Relaxed structures: Ga3As2Sb

The amount of Fe in Ga3As2Sb was varied, by putting it in place of one Ga atom (next to 2 As and 2 Sb) in cells of 30 and 12 atoms. In each cell the atoms and the lattice relaxed.

Fe substituting for Ga (next to 2 As and 2 Sb) in Ga3As2Sb (Imm2), 6.67% Fe, spin-polarized, relaxed in PBEsol (GPAW):
30
Lattice="6.069 -6.1799 2.9433 -6.069 -6.1799 -2.9433 8.0865 0 -5.8748" pbc="T T T"
Sb 0.174 -6.18 -7.36
Sb 3.862 -6.18 -7.334
Ga 8.086 -8.35 -5.829
Ga 4.042 -8.337 -5.809
Ga 4.042 -4.023 -5.809
Ga 8.086 -4.01 -5.829
As 2.014 -8.262 -4.394
As 6.071 -8.265 -4.393
As 10.122 -8.27 -4.409
As 2.014 -4.097 -4.394
As 6.071 -4.095 -4.393
As 10.122 -4.09 -4.409
Ga -2.136 -6.18 -3.1
Ga 1.991 -6.18 -3.071
Ga 6.096 -6.18 -3.068
Ga 10.216 -6.18 -3.101
Ga 1.988 -10.197 -2.871
Ga 6.065 -10.219 -2.877
Ga 1.988 -2.163 -2.871
Ga 6.065 -2.141 -2.877
As 4.028 -10.284 -1.474
Sb -0.078 -6.18 -1.458
Sb 8.163 -6.18 -1.452
As 4.028 -2.076 -1.474
As -0.002 -10.342 -1.414
Sb 4.044 -6.18 -1.44
As -0.002 -2.018 -1.414
Ga 4.081 -8.356 0.067
Ga 4.081 -4.003 0.067
Fe 6.082 -6.18 2.724

Fe substituting for Ga (next to 2 As and 2 Sb) in Ga3As2Sb (Imm2), 16.7% Fe, spin-polarized, relaxed in PBEsol (GPAW):
12
Lattice="4.0112 0 -5.8982 3.9927 0 5.8855 1.9963 -6.1321 2.9427" pbc="T T T"
Ga 6.026 -2.158 -2.904
As 4.015 -2.072 -1.474
Ga 4.004 0 -0.149
Ga 8.022 -3.974 0.038
Ga 3.989 -3.996 0.067
Sb 1.861 0 1.435
As 2.003 -4.164 1.523
As 6.011 -4.06 1.469
Sb 6.118 0 1.461
Ga 5.986 -2.136 3.01
As 3.999 -1.968 4.465
Fe 3.97 0 5.701
